Relaxed structures: Rh

Films of Rh with (111) faces were cut to different thicknesses. Each has the bulk's composition, and bare surfaces. The in-plane lattice was held at the bulk's, and all atoms relaxed.

The (111) surface of Rh (Fm-3m), 4.4 Å film, relaxed in PBE (VASP):
2
Lattice="2.708 0 0 -1.354 2.3452 0 0 0 15.2128" pbc="T T F"
Rh 0 1.563 6.537
Rh 1.354 0.782 8.676

The (111) surface of Rh (Fm-3m), 6.6 Å film, relaxed in PBE (VASP):
3
Lattice="2.708 0 0 -1.354 2.3452 0 0 0 17.4256" pbc="T T F"
Rh 0 1.563 6.563
Rh 1.354 0.782 8.713
Rh 0 0 10.863

The (111) surface of Rh (Fm-3m), 8.9 Å film, relaxed in PBE (VASP):
4
Lattice="2.708 0 0 -1.354 2.3452 0 0 0 19.6384" pbc="T T F"
Rh 0 1.563 6.553
Rh 1.354 0.782 8.735
Rh 0 0 10.904
Rh 0 1.563 13.085

The (111) surface of Rh (Fm-3m), 11.1 Å film, relaxed in PBE (VASP):
5
Lattice="2.708 0 0 -1.354 2.3452 0 0 0 21.8512" pbc="T T F"
Rh 0 1.563 6.547
Rh 1.354 0.782 8.718
Rh 0 0 10.926
Rh 0 1.563 13.134
Rh 1.354 0.782 15.304
